Relaxed structures: BaYP2O8

In BaYP2O8, one P atom in 6 was replaced by Si or S. All runs used one cell of 36 atoms, in which the atoms and the lattice relaxed.

BaYP2O8 (P-3m1), relaxed in r2SCAN:
{"group": "P-3m1", "cell": {"a": 5.385, "c": 7.662}, "sites": [["Ba", "1a", 0, 0, 0], ["O", "2d", "1/3", "2/3", 0.9604], ["O", "6i", 0.1784, 0.3568, 0.6932], ["P", "2d", "1/3", "2/3", 0.7607], ["Y", "1b", 0, 0, 0.5]]}

BaYP2O8 (P-3m1), relaxed in PBEsol:
{"group": "P-3m1", "cell": {"a": 5.369, "c": 7.613}, "sites": [["Ba", "1a", 0, 0, 0], ["O", "2d", "1/3", "2/3", 0.9646], ["O", "6i", 0.1772, 0.3543, 0.6943], ["P", "2d", "1/3", "2/3", 0.7628], ["Y", "1b", 0, 0, 0.5]]}

BaYP2O8 (P-3m1), relaxed in HSE06:
{"group": "P-3m1", "cell": {"a": 5.386, "c": 7.707}, "sites": [["Ba", "1a", 0, 0, 0], ["O", "2d", "1/3", "2/3", 0.0442], ["O", "6i", 0.1785, 0.3571, 0.3086], ["P", "2d", "1/3", "2/3", 0.2424], ["Y", "1b", 0, 0, 0.5]]}

Si substituting for P in BaYP2O8 (P-3m1), 1 in 6, relaxed in r2SCAN:
{"group": "R3", "cell": {"a": 9.361, "c": 22.988}, "sites": [["Ba", "9b", 0.0001, 0.6671, 0.0002], ["O", "3a", 0, 0, 0.0078], ["O", "3a", 0, 0, 0.3464], ["O", "3a", 0, 0, 0.6807], ["O", "9b", 0.0004, 0.4877, 0.8994], ["O", "9b", 0.0007, 0.4883, 0.2314], ["O", "9b", 0.0011, 0.8376, 0.1014], ["O", "9b", 0.0033, 0.3287, 0.987], ["O", "9b", 0.0042, 0.8481, 0.4357], ["O", "9b", 0.1548, 0.3334, 0.8966], ["O", "9b", 0.1567, 0.1517, 0.7698], ["P", "3a", 0, 0, 0.4129], ["P", "3a", 0, 0, 0.7472], ["P", "9b", 0.0009, 0.3321, 0.9203], ["Si", "3a", 0, 0, 0.0788], ["Y", "9b", 0.0017, 0.6673, 0.1669]]}

Si substituting for P in BaYP2O8 (P-3m1), 1 in 6, relaxed in PBEsol:
{"group": "R3", "cell": {"a": 9.333, "c": 22.84}, "sites": [["Ba", "9b", 0.0005, 0.6704, 0.3336], ["O", "3a", 0, 0, 0.0129], ["O", "3a", 0, 0, 0.3398], ["O", "3a", 0, 0, 0.6781], ["O", "9b", 0.0004, 0.4891, 0.2338], ["O", "9b", 0.001, 0.4895, 0.5649], ["O", "9b", 0.0015, 0.8366, 0.4344], ["O", "9b", 0.0037, 0.8467, 0.7684], ["O", "9b", 0.0038, 0.3259, 0.3217], ["O", "9b", 0.156, 0.3337, 0.2299], ["O", "9b", 0.1578, 0.1531, 0.1031], ["P", "3a", 0, 0, 0.0801], ["P", "3a", 0, 0, 0.7453], ["P", "9b", 0.0011, 0.3318, 0.2543], ["Si", "3a", 0, 0, 0.4116], ["Y", "9b", 0.0025, 0.668, 0.5002]]}

Si substituting for P in BaYP2O8 (P-3m1), 1 in 6, relaxed in HSE06:
{"group": "R3", "cell": {"a": 9.368, "c": 23.058}, "sites": [["Ba", "9b", 0.0008, 0.6673, 0.3329], ["O", "3a", 0, 0, 0.325], ["O", "3a", 0, 0, 0.6507], ["O", "3a", 0, 0, 0.9862], ["O", "9b", 0.0049, 0.8482, 0.5622], ["O", "9b", 0.023, 0.3523, 0.0146], ["O", "9b", 0.1525, 0.3341, 0.7643], ["O", "9b", 0.1548, 0.1527, 0.8974], ["O", "9b", 0.1555, 0.3339, 0.4369], ["O", "9b", 0.1555, 0.3335, 0.1055], ["O", "9b", 0.164, 0.1619, 0.2321], ["P", "3a", 0, 0, 0.5847], ["P", "3a", 0, 0, 0.9203], ["P", "9b", 0.0068, 0.3388, 0.0811], ["Si", "3a", 0, 0, 0.2537], ["Y", "9b", 0.002, 0.6646, 0.4996]]}

S substituting for P in BaYP2O8 (P-3m1), 1 in 6, relaxed in r2SCAN:
{"group": "R3", "cell": {"a": 9.318, "c": 22.992}, "sites": [["Ba", "9b", 0.013, 0.6792, 0.6673], ["O", "3a", 0, 0, 0.3172], ["O", "3a", 0, 0, 0.6534], ["O", "3a", 0, 0, 0.9861], ["O", "9b", 0.0008, 0.4887, 0.1015], ["O", "9b", 0.0018, 0.8515, 0.2315], ["O", "9b", 0.0018, 0.8453, 0.8973], ["O", "9b", 0.0078, 0.3339, 0.6802], ["O", "9b", 0.1545, 0.3345, 0.7714], ["O", "9b", 0.1567, 0.3344, 0.1014], ["O", "9b", 0.1575, 0.1531, 0.5645], ["P", "3a", 0, 0, 0.5868], ["P", "3a", 0, 0, 0.9193], ["P", "9b", 0.0013, 0.3342, 0.7466], ["S", "3a", 0, 0, 0.2537], ["Y", "9b", 0.0013, 0.6642, 0.1661]]}

S substituting for P in BaYP2O8 (P-3m1), 1 in 6, relaxed in PBEsol:
{"group": "R3", "cell": {"a": 9.295, "c": 22.845}, "sites": [["Ba", "9b", 0.0007, 0.6508, 0.9993], ["O", "3a", 0, 0, 0.015], ["O", "3a", 0, 0, 0.3461], ["O", "3a", 0, 0, 0.6784], ["O", "9b", 0.0004, 0.3435, 0.9877], ["O", "9b", 0.0012, 0.4885, 0.8949], ["O", "9b", 0.0016, 0.4915, 0.5659], ["O", "9b", 0.0036, 0.8453, 0.7683], ["O", "9b", 0.1517, 0.1494, 0.1017], ["O", "9b", 0.157, 0.3343, 0.5657], ["O", "9b", 0.1571, 0.1563, 0.4359], ["P", "3a", 0, 0, 0.4136], ["P", "3a", 0, 0, 0.7458], ["P", "9b", 0.0006, 0.3327, 0.254], ["S", "3a", 0, 0, 0.0791], ["Y", "9b", 0.004, 0.6688, 0.5005]]}

S substituting for P in BaYP2O8 (P-3m1), 1 in 6, relaxed in HSE06:
{"group": "R3", "cell": {"a": 9.333, "c": 23.09}, "sites": [["Ba", "9b", 0.0007, 0.6506, 0.9993], ["O", "3a", 0, 0, 0.0181], ["O", "3a", 0, 0, 0.3488], ["O", "3a", 0, 0, 0.6812], ["O", "9b", 0.0007, 0.4893, 0.565], ["O", "9b", 0.0007, 0.4879, 0.8938], ["O", "9b", 0.0015, 0.3458, 0.9848], ["O", "9b", 0.0034, 0.8466, 0.7692], ["O", "9b", 0.1499, 0.1474, 0.1029], ["O", "9b", 0.1551, 0.3342, 0.5653], ["O", "9b", 0.1554, 0.1554, 0.4366], ["P", "3a", 0, 0, 0.4153], ["P", "3a", 0, 0, 0.7477], ["P", "9b", 0.0009, 0.3359, 0.9186], ["S", "3a", 0, 0, 0.081], ["Y", "9b", 0.0042, 0.6692, 0.5005]]}
